Relaxed structures: ZrTi3O8

Biaxial strain was applied to ZrTi3O8 in the (100) plane. Positive strain is tensile. Indices refer to the conventional cell of the ordered crystal (Cm). The atoms and the rest of the lattice relaxed, so that the only stress is the imposed one.

ZrTi3O8 (Cm), relaxed in PBE (GPAW):
{"group": "Cm", "cell": {"a": 12.572, "b": 3.827, "c": 6.733, "beta": 107.04}, "sites": [["O", "2a", 0.054, 0, 0.3669], ["O", "2a", 0.1297, 0, 0.0218], ["O", "2a", 0.1494, 0.5, 0.716], ["O", "2a", 0.2354, 0.5, 0.3439], ["O", "2a", 0.2676, 0, 0.6509], ["O", "2a", 0.3589, 0, 0.2867], ["O", "2a", 0.3686, 0.5, 0.9935], ["O", "2a", 0.4339, 0.5, 0.6178], ["Ti", "2a", 0.196, 0, 0.2902], ["Ti", "2a", 0.3091, 0.5, 0.7172], ["Ti", "2a", 0.3966, 0.5, 0.2836], ["Zr", "2a", 0.1007, 0, 0.7114]]}

ZrTi3O8 (Cm), -1% biaxial strain in the (100) plane, relaxed in PBE (GPAW):
{"group": "Cm", "cell": {"a": 12.67, "b": 3.789, "c": 6.666, "beta": 106.62}, "sites": [["O", "2a", 0.054, 0, 0.3658], ["O", "2a", 0.129, 0, 0.0228], ["O", "2a", 0.1501, 0.5, 0.7185], ["O", "2a", 0.2363, 0.5, 0.3464], ["O", "2a", 0.2662, 0, 0.6487], ["O", "2a", 0.3586, 0, 0.2857], ["O", "2a", 0.3695, 0.5, 0.9923], ["O", "2a", 0.4339, 0.5, 0.6181], ["Ti", "2a", 0.1964, 0, 0.2916], ["Ti", "2a", 0.3085, 0.5, 0.7152], ["Ti", "2a", 0.3982, 0.5, 0.2842], ["Zr", "2a", 0.0992, 0, 0.7107]]}

ZrTi3O8 (Cm), -2% biaxial strain in the (100) plane, relaxed in PBE (GPAW):
{"group": "Cm", "cell": {"a": 12.767, "b": 3.75, "c": 6.598, "beta": 106.14}, "sites": [["O", "2a", 0.0662, 0, 0.3818], ["O", "2a", 0.1295, 0, 0.0089], ["O", "2a", 0.1416, 0.5, 0.7152], ["O", "2a", 0.2351, 0.5, 0.3529], ["O", "2a", 0.2629, 0, 0.652], ["O", "2a", 0.3492, 0, 0.2788], ["O", "2a", 0.3719, 0.5, 0.9763], ["O", "2a", 0.4459, 0.5, 0.6351], ["Ti", "2a", 0.1001, 0, 0.7152], ["Ti", "2a", 0.1921, 0, 0.2862], ["Ti", "2a", 0.3032, 0.5, 0.7076], ["Zr", "2a", 0.4024, 0.5, 0.2901]]}

ZrTi3O8 (Cm), -3% biaxial strain in the (100) plane, relaxed in PBE (GPAW):
{"group": "Cm", "cell": {"a": 12.864, "b": 3.712, "c": 6.531, "beta": 105.59}, "sites": [["O", "2a", 0.0664, 0, 0.3816], ["O", "2a", 0.1284, 0, 0.01], ["O", "2a", 0.1417, 0.5, 0.7161], ["O", "2a", 0.2364, 0.5, 0.354], ["O", "2a", 0.2619, 0, 0.6509], ["O", "2a", 0.3487, 0, 0.2763], ["O", "2a", 0.3728, 0.5, 0.9754], ["O", "2a", 0.4458, 0.5, 0.6359], ["Ti", "2a", 0.0984, 0, 0.7145], ["Ti", "2a", 0.1927, 0, 0.2872], ["Ti", "2a", 0.3027, 0.5, 0.7072], ["Zr", "2a", 0.4042, 0.5, 0.2908]]}

ZrTi3O8 (Cm), -3% biaxial strain in the (100) plane, other dimensions held, relaxed in PBE (GPAW):
{"group": "Cm", "cell": {"a": 12.54, "b": 3.712, "c": 6.531, "beta": 106.55}, "sites": [["O", "2a", 0.0662, 0, 0.387], ["O", "2a", 0.122, 0, 0.0091], ["O", "2a", 0.1435, 0.5, 0.723], ["O", "2a", 0.2336, 0.5, 0.3537], ["O", "2a", 0.2645, 0, 0.6542], ["O", "2a", 0.3457, 0, 0.2651], ["O", "2a", 0.3814, 0.5, 0.9768], ["O", "2a", 0.4451, 0.5, 0.6317], ["Ti", "2a", 0.1015, 0, 0.717], ["Ti", "2a", 0.1904, 0, 0.2858], ["Ti", "2a", 0.3054, 0.5, 0.709], ["Zr", "2a", 0.4009, 0.5, 0.2875]]}
